Relaxed structures: C5FeO5

Hydrostatic pressure was applied to C5FeO5. The atoms and the lattice relaxed at each pressure.

C5FeO5 (C2/c), at 1 GPa, relaxed in HSE06+D3 (VASP):
{"group": "C2/c", "cell": {"a": 11.411, "b": 6.57, "c": 9.021, "beta": 108.2}, "sites": [["C", "4e", 0, 0.1095, 0.75], ["C", "8f", 0.0854, 0.3028, 0.4167], ["C", "8f", 0.1307, 0.1578, 0.1796], ["Fe", "4e", 0, 0.1611, 0.25], ["O", "4e", 0, 0.2838, 0.75], ["O", "8f", 0.1399, 0.3948, 0.524], ["O", "8f", 0.2134, 0.1536, 0.1341]]}

C5FeO5 (C2/c), at 1 GPa, relaxed in rVV10 (our DFT code):
{"group": "C2/c", "cell": {"a": 11.283, "b": 6.535, "c": 8.881, "beta": 108.33}, "sites": [["C", "4e", 0, 0.1161, 0.25], ["C", "8f", 0.0877, 0.3053, 0.9216], ["C", "8f", 0.1334, 0.1566, 0.6772], ["Fe", "4e", 0, 0.1599, 0.75], ["O", "4e", 0, 0.2928, 0.25], ["O", "8f", 0.1429, 0.4002, 0.0309], ["O", "8f", 0.2175, 0.1526, 0.6304]]}

C5FeO5 (C2/c), at 1 GPa, relaxed in r2SCAN+D3(BJ) (our DFT code):
{"group": "C2/c", "cell": {"a": 11.26, "b": 6.495, "c": 8.85, "beta": 108.48}, "sites": [["C", "4e", 0, 0.1138, 0.75], ["C", "8f", 0.0868, 0.3037, 0.4198], ["C", "8f", 0.1317, 0.1562, 0.1781], ["Fe", "4e", 0, 0.1598, 0.25], ["O", "4e", 0, 0.2899, 0.75], ["O", "8f", 0.1419, 0.398, 0.5287], ["O", "8f", 0.2151, 0.1519, 0.1314]]}

C5FeO5 (C2/c), at 1 GPa, relaxed in r2SCAN+rVV10 (our DFT code):
{"group": "C2/c", "cell": {"a": 11.215, "b": 6.466, "c": 8.805, "beta": 108.55}, "sites": [["C", "4e", 0, 0.1161, 0.75], ["C", "8f", 0.0872, 0.3036, 0.4207], ["C", "8f", 0.1322, 0.1552, 0.1776], ["Fe", "4e", 0, 0.1588, 0.25], ["O", "4e", 0, 0.293, 0.75], ["O", "8f", 0.1423, 0.3988, 0.5301], ["O", "8f", 0.2158, 0.151, 0.1306]]}

C5FeO5 (C2/c), at 3 GPa, relaxed in HSE06+D3 (VASP):
{"group": "C2/c", "cell": {"a": 11.092, "b": 6.383, "c": 8.72, "beta": 108.62}, "sites": [["C", "4e", 0, 0.1197, 0.75], ["C", "8f", 0.0878, 0.3037, 0.4217], ["C", "8f", 0.1332, 0.1535, 0.1766], ["Fe", "4e", 0, 0.1573, 0.25], ["O", "4e", 0, 0.299, 0.75], ["O", "8f", 0.1434, 0.3999, 0.5325], ["O", "8f", 0.2174, 0.1489, 0.1285]]}

C5FeO5 (C2/c), at 3 GPa, relaxed in r2SCAN+rVV10 (our DFT code):
{"group": "C2/c", "cell": {"a": 10.946, "b": 6.304, "c": 8.576, "beta": 108.92}, "sites": [["C", "4e", 0, 0.1258, 0.75], ["C", "8f", 0.0891, 0.3035, 0.4248], ["C", "8f", 0.1342, 0.1509, 0.175], ["Fe", "4e", 0, 0.1546, 0.25], ["O", "4e", 0, 0.3071, 0.75], ["O", "8f", 0.1447, 0.4028, 0.537], ["O", "8f", 0.2191, 0.1462, 0.1258]]}
